Relaxed structures: Sn4S7Se

One point defect at a time was put into Sn4S7Se: S-on-Sn antisite (next to 5 S and 1 Se); Sn vacancy (next to 6 S). The perfect cell has 24 atoms. Its lattice was held, and the atoms relaxed.

A neutral S-on-Sn antisite (next to 5 S and 1 Se) in Sn4S7Se (R3m), 24-atom cell, relaxed in PBEsol (VASP):
24
Lattice="-7.3936 0 0 3.6968 -6.403 0 3.6968 -2.1343 11.9307" pbc="T T T"
Sn -3.771 -2.177 0.689
S -0.011 -6.473 2.216
S -1.914 -3.176 2.216
S 3.695 -6.404 2.252
S 1.867 -3.191 2.269
Sn -3.688 -4.274 3.717
Sn -5.546 -1.057 3.717
Sn -1.831 -1.057 3.715
S -1.861 -5.343 5.182
S 1.917 -5.345 5.216
S 0.026 -2.07 5.216
Se -3.683 -2.126 5.347
Sn 3.75 -6.372 6.71
S 1.93 -7.423 8.194
S 0.032 -4.25 8.17
S 5.534 -7.326 8.323
S 3.816 -4.351 8.323
S -1.947 -5.393 9.673
Sn 1.761 -5.324 9.667
Sn -0.034 -2.216 9.667
S -0.07 -6.382 11.115
S -1.866 -3.273 11.115
Se 3.82 -6.332 11.221
S 1.771 -3.246 11.166

A neutral Sn vacancy (next to 6 S) in Sn4S7Se (R3m), 24-atom cell, relaxed in PBEsol (VASP):
23
Lattice="-7.3936 0 0 3.6968 -6.403 0 3.6968 -2.1343 11.9307" pbc="T T T"
Sn -3.724 -2.125 0.742
S -0.091 -6.379 2.099
S 1.777 -3.144 2.099
S 3.557 -6.328 2.2
S -1.993 -3.124 2.472
Sn -5.604 -1.04 3.442
Sn -3.955 -4.263 3.793
Sn -1.988 -0.856 3.793
S 1.432 -5.101 4.954
Se -3.844 -2.056 5.321
S -2.489 -5.879 5.371
S 0.145 -1.317 5.371
S 2.458 -6.92 8.07
S 3.52 -5.081 8.07
S 0.156 -4.365 8.276
S 5.934 -7.701 8.457
Sn -1.71 -5.537 9.635
Sn 0.238 -2.163 9.635
Sn 1.854 -5.345 9.994
S -1.75 -3.264 10.913
S 0.043 -6.421 11.341
S 1.88 -3.239 11.341
Se 3.81 -6.474 11.378
